Relaxed structures: GeSiO4

Hydrostatic pressure was applied to GeSiO4. The atoms and the lattice relaxed at each pressure.

GeSiO4 (Fmmm), unstable to distortion according to a learned potential, relaxed in r2SCAN (VASP):
{"group": "Fmmm", "cell": {"a": 5.388, "b": 12.817, "c": 13.409}, "sites": [["Ge", "8i", 0, 0, 0.1721], ["O", "8d", 0.25, 0, 0.25], ["O", "8e", 0.25, 0.25, 0], ["O", "16m", 0, 0.111, 0.0999], ["Si", "8h", 0, 0.1809, 0]]}

GeSiO4 (Fmmm), unstable to distortion according to a learned potential, relaxed in PBEsol (Quantum ESPRESSO):
{"group": "Fmmm", "cell": {"a": 5.406, "b": 12.867, "c": 13.428}, "sites": [["Ge", "8i", 0, 0, 0.1721], ["O", "8d", 0.25, 0, 0.25], ["O", "8e", 0.25, 0.25, 0], ["O", "16m", 0, 0.1116, 0.1007], ["Si", "8h", 0, 0.1807, 0]]}

GeSiO4 (Fmmm), at 4 GPa, relaxed in r2SCAN (VASP):
{"group": "Fmmm", "cell": {"a": 5.364, "b": 12.642, "c": 13.225}, "sites": [["Ge", "8i", 0, 0, 0.1725], ["O", "8d", 0.25, 0, 0.25], ["O", "8e", 0.25, 0.25, 0], ["O", "16m", 0, 0.1126, 0.1014], ["Si", "8h", 0, 0.1815, 0]]}

GeSiO4 (Fmmm), at 4 GPa, relaxed in PBEsol (Quantum ESPRESSO):
{"group": "Fmmm", "cell": {"a": 5.381, "b": 12.684, "c": 13.226}, "sites": [["Ge", "8i", 0, 0, 0.1724], ["O", "8d", 0.25, 0, 0.25], ["O", "8e", 0.25, 0.25, 0], ["O", "16m", 0, 0.1135, 0.1024], ["Si", "8h", 0, 0.1813, 0]]}

GeSiO4 (Fmmm), at 8 GPa, relaxed in r2SCAN (VASP):
{"group": "Fmmm", "cell": {"a": 5.353, "b": 12.474, "c": 13.036}, "sites": [["Ge", "8i", 0, 0, 0.1729], ["O", "8d", 0.25, 0, 0.25], ["O", "8e", 0.25, 0.25, 0], ["O", "16m", 0, 0.1145, 0.1031], ["Si", "8h", 0, 0.1822, 0]]}

GeSiO4 (Fmmm), at 8 GPa, relaxed in PBEsol (Quantum ESPRESSO):
{"group": "Fmmm", "cell": {"a": 5.371, "b": 12.508, "c": 13.019}, "sites": [["Ge", "8i", 0, 0, 0.1728], ["O", "8d", 0.25, 0, 0.25], ["O", "8e", 0.25, 0.25, 0], ["O", "16m", 0, 0.1156, 0.1044], ["Si", "8h", 0, 0.1821, 0]]}

GeSiO4 (Fmmm), at 12 GPa, relaxed in r2SCAN (VASP):
{"group": "Fmmm", "cell": {"a": 5.351, "b": 12.318, "c": 12.836}, "sites": [["Ge", "8i", 0, 0, 0.1733], ["O", "8d", 0.25, 0, 0.25], ["O", "8e", 0.25, 0.25, 0], ["O", "16m", 0, 0.1165, 0.105], ["Si", "8h", 0, 0.1831, 0]]}

GeSiO4 (Fmmm), at 12 GPa, relaxed in PBEsol (Quantum ESPRESSO):
{"group": "Fmmm", "cell": {"a": 5.378, "b": 12.335, "c": 12.786}, "sites": [["Ge", "8i", 0, 0, 0.1732], ["O", "8d", 0.25, 0, 0.25], ["O", "8e", 0.25, 0.25, 0], ["O", "16m", 0, 0.1181, 0.1068], ["Si", "8h", 0, 0.1832, 0]]}

GeSiO4 (Fmmm), at 16 GPa, relaxed in r2SCAN (VASP):
{"group": "Fmmm", "cell": {"a": 5.371, "b": 12.158, "c": 12.591}, "sites": [["Ge", "8i", 0, 0, 0.1739], ["O", "8d", 0.25, 0, 0.25], ["O", "8e", 0.25, 0.25, 0], ["O", "16m", 0, 0.1191, 0.1074], ["Si", "8h", 0, 0.1845, 0]]}

GeSiO4 (Fmmm), at 16 GPa, relaxed in PBEsol (Quantum ESPRESSO):
{"group": "Fmmm", "cell": {"a": 5.411, "b": 12.167, "c": 12.486}, "sites": [["Ge", "8i", 0, 0, 0.1738], ["O", "8d", 0.25, 0, 0.25], ["O", "8e", 0.25, 0.25, 0], ["O", "16m", 0, 0.1213, 0.1099], ["Si", "8h", 0, 0.185, 0]]}
